Relaxed structures: FeAl2

In FeAl2, a fraction x of the Al atoms was replaced by Ga. Every composition used one cell of 6 atoms with 4 of these sites, and the atoms and the lattice relaxed.

FeAl2 (Fddd), relaxed in SOGGA (VASP):
{"group": "Fddd", "origin": 2, "cell": {"a": 4.594, "b": 7.683, "c": 8.505}, "sites": [["Al", "16f", 0.125, 0.2993, 0.125], ["Fe", "8b", 0.125, 0.125, 0.625]]}

FeAl2 (Fddd), relaxed in LDA (GPAW):
{"group": "Fddd", "origin": 2, "cell": {"a": 4.556, "b": 7.634, "c": 8.432}, "sites": [["Al", "16f", 0.125, 0.2995, 0.125], ["Fe", "8b", 0.125, 0.125, 0.625]]}

FeAl2 (Fddd), relaxed in B3PW91 (VASP):
{"group": "Fddd", "origin": 2, "cell": {"a": 4.585, "b": 7.683, "c": 8.475}, "sites": [["Al", "16f", 0.125, 0.3001, 0.125], ["Fe", "8b", 0.125, 0.125, 0.625]]}

FeAl2 (Fddd), relaxed in HSE06 (our DFT code):
{"group": "Fddd", "origin": 2, "cell": {"a": 4.574, "b": 7.662, "c": 8.464}, "sites": [["Al", "16f", 0.125, 0.3, 0.125], ["Fe", "8b", 0.125, 0.125, 0.625]]}

Fe2Al3Ga (C2), relaxed in PBEsol (our DFT code):
{"group": "C2", "cell": {"a": 4.586, "b": 7.737, "c": 4.815, "beta": 118.19}, "sites": [["Al", "2a", 0, 0.1741, 0], ["Al", "2a", 0, 0.8261, 0], ["Al", "2b", 0, 0.5756, 0.5], ["Fe", "2a", 0, 0.5011, 0], ["Fe", "2b", 0, 0.2498, 0.5], ["Ga", "2b", 0, 0.9232, 0.5]]}

Fe2Al3Ga (C2), relaxed in r2SCAN+rVV10 (our DFT code):
{"group": "C2", "cell": {"a": 4.574, "b": 7.716, "c": 4.81, "beta": 118.12}, "sites": [["Al", "2a", 0, 0.1736, 0], ["Al", "2a", 0, 0.8264, 0], ["Al", "2b", 0, 0.5761, 0.5], ["Fe", "2a", 0, 0.5014, 0], ["Fe", "2b", 0, 0.2501, 0.5], ["Ga", "2b", 0, 0.9224, 0.5]]}

Fe2Al3Ga (C2), relaxed in HSE06 (our DFT code):
{"group": "C2", "cell": {"a": 4.568, "b": 7.71, "c": 4.793, "beta": 118.14}, "sites": [["Al", "2a", 0, 0.1743, 0], ["Al", "2a", 0, 0.8243, 0], ["Al", "2b", 0, 0.5752, 0.5], ["Fe", "2a", 0, 0.5021, 0], ["Fe", "2b", 0, 0.2512, 0.5], ["Ga", "2b", 0, 0.9228, 0.5]]}

FeAlGa (Fdd2), relaxed in PBEsol (our DFT code):
{"group": "Fdd2", "cell": {"a": 4.575, "b": 8.466, "c": 7.771}, "sites": [["Al", "8a", 0, 0, 0.4237], ["Fe", "8a", 0, 0, 0.7491], ["Ga", "8a", 0, 0, 0.0771]]}

FeAlGa (Fdd2), relaxed in SOGGA (VASP):
{"group": "Fdd2", "cell": {"a": 4.566, "b": 8.458, "c": 7.74}, "sites": [["Al", "8a", 0, 0, 0.4235], ["Fe", "8a", 0, 0, 0.7493], ["Ga", "8a", 0, 0, 0.0773]]}

FeAlGa (Fdd2), relaxed in LDA (GPAW):
{"group": "Fdd2", "cell": {"a": 4.553, "b": 8.405, "c": 7.718}, "sites": [["Al", "8a", 0, 0, 0.4244], ["Fe", "8a", 0, 0, 0.749], ["Ga", "8a", 0, 0, 0.0766]]}

FeAlGa (Fdd2), relaxed in r2SCAN+rVV10 (our DFT code):
{"group": "Fdd2", "cell": {"a": 4.561, "b": 8.465, "c": 7.756}, "sites": [["Al", "8a", 0, 0, 0.4235], ["Fe", "8a", 0, 0, 0.7486], ["Ga", "8a", 0, 0, 0.0779]]}

FeAlGa (Fdd2), relaxed in B3PW91 (VASP):
{"group": "Fdd2", "cell": {"a": 4.574, "b": 8.46, "c": 7.79}, "sites": [["Al", "8a", 0, 0, 0.4254], ["Fe", "8a", 0, 0, 0.7471], ["Ga", "8a", 0, 0, 0.0775]]}

FeAlGa (Fdd2), relaxed in HSE06 (our DFT code):
{"group": "Fdd2", "cell": {"a": 4.559, "b": 8.449, "c": 7.76}, "sites": [["Al", "8a", 0, 0, 0.4252], ["Fe", "8a", 0, 0, 0.747], ["Ga", "8a", 0, 0, 0.0777]]}

Fe2AlGa3 (C2), spin-polarized, relaxed in PBEsol (our DFT code) (doubtful):
{"group": "C2", "cell": {"a": 4.597, "b": 7.839, "c": 4.804, "beta": 118.56}, "sites": [["Al", "2b", 0, 0.5765, 0.5], ["Fe", "2a", 0, 0.5009, 0], ["Fe", "2b", 0, 0.2498, 0.5], ["Ga", "2a", 0, 0.1728, 0], ["Ga", "2a", 0, 0.8257, 0], ["Ga", "2b", 0, 0.9243, 0.5]]}

Fe2AlGa3 (C2), spin-polarized, relaxed in r2SCAN+rVV10 (our DFT code):
{"group": "C2", "cell": {"a": 4.625, "b": 8.049, "c": 4.718, "beta": 114.89}, "sites": [["Al", "2b", 0, 0.9394, 0.5], ["Fe", "2a", 0, 0.4777, 0], ["Fe", "2b", 0, 0.2695, 0.5], ["Ga", "2a", 0, 0.1554, 0], ["Ga", "2a", 0, 0.8138, 0], ["Ga", "2b", 0, 0.5943, 0.5]]}

FeGa2 (Fddd), relaxed in r2SCAN (our DFT code):
{"group": "Fddd", "origin": 2, "cell": {"a": 4.61, "b": 7.93, "c": 8.407}, "sites": [["Fe", "8b", 0.125, 0.125, 0.625], ["Ga", "16f", 0.125, 0.2987, 0.125]]}

FeGa2 (Fddd), relaxed in SOGGA (VASP):
{"group": "Fddd", "origin": 2, "cell": {"a": 4.589, "b": 7.846, "c": 8.392}, "sites": [["Fe", "8b", 0.125, 0.125, 0.625], ["Ga", "16f", 0.125, 0.2986, 0.125]]}

FeGa2 (Fddd), relaxed in LDA (GPAW):
{"group": "Fddd", "origin": 2, "cell": {"a": 4.591, "b": 7.838, "c": 8.333}, "sites": [["Fe", "8b", 0.125, 0.125, 0.625], ["Ga", "16f", 0.125, 0.2998, 0.125]]}

FeGa2 (Fddd), relaxed in r2SCAN+rVV10 (our DFT code):
{"group": "Fddd", "origin": 2, "cell": {"a": 4.593, "b": 7.895, "c": 8.39}, "sites": [["Fe", "8b", 0.125, 0.125, 0.625], ["Ga", "16f", 0.125, 0.2984, 0.125]]}

FeGa2 (Fddd), relaxed in HSE06 (our DFT code):
{"group": "Fddd", "origin": 2, "cell": {"a": 4.606, "b": 7.919, "c": 8.378}, "sites": [["Fe", "8b", 0.125, 0.125, 0.625], ["Ga", "16f", 0.125, 0.2994, 0.125]]}
